Computed properties of PbRu3O8 (C2/m)

The starting structure is that of RuO2 (P4_2/mnm), with 1/4 of the Ru replaced by Pb in one ordered arrangement.

Method
PBEsol: plane-wave DFT (VASP), gave the structure
MACE-MPA-0: machine-learned potential, relaxed for itself
r2SCAN: meta-GGA DFT (VASP), at the PBEsol geometry

Computing times, on virtual CPUs of a shared server
Method | k-points | One run
PBEsol (VASP) | 6×6×7 | 3.2 min on 2 CPUs
r2SCAN (VASP) | 6×6×7 | 6.1 min on 2 CPUs
MACE-MPA-0 | n/a | under 1 s on 1 CPU
One run is the wall time to compute the 12-atom cell from scratch, at fixed geometry with those k-points, plus any analysis of its bands, orbitals and charges, which differs between methods.

The density of states is a broadened average over interpolated bands, and can be 20% or more from the value at the Fermi level itself. The k-mesh alone can make changes of about 3% in the density of states, so its trend here is hardly resolved.

Structure
The crystal is monoclinic (C2/m). Its primitive cell in extended XYZ format, in Å:
12
Lattice="-0.0757 -3.2254 -4.5086 -0.0757 3.2254 -4.5086 4.6633 0 0.0005" pbc="T T T"
O 0.845 1.399 -5.457
O 3.667 -1.399 -3.56
O 3.181 0 -5.929
O 1.604 0 -7.686
O 0.845 -1.399 -5.457
O 3.667 1.399 -3.56
O 2.907 0 -1.331
O 1.33 0 -3.088
Ru 2.294 -1.613 -2.254
Ru 2.294 1.613 -2.254
Ru -0.076 0 -4.509
Pb 0 0 0

Properties
Property | PBEsol | MACE-MPA-0 | r2SCAN
Formation energy (eV/atom) | −1.072 | −1.101 | n/a
Volume per atom (Å³) | 11.30 | 11.95 | n/a
Bulk modulus (GPa) | n/a | 166 | n/a
Density of states within 0.4 eV of E_F (states/eV per atom) | 0.60 | n/a | 0.55

It has no band gap in PBEsol, and the states at the Fermi level are mainly Ru d and O p.

Stability
At 0 K, MACE-MPA-0 finds no imaginary vibration in a supercell of 24 atoms.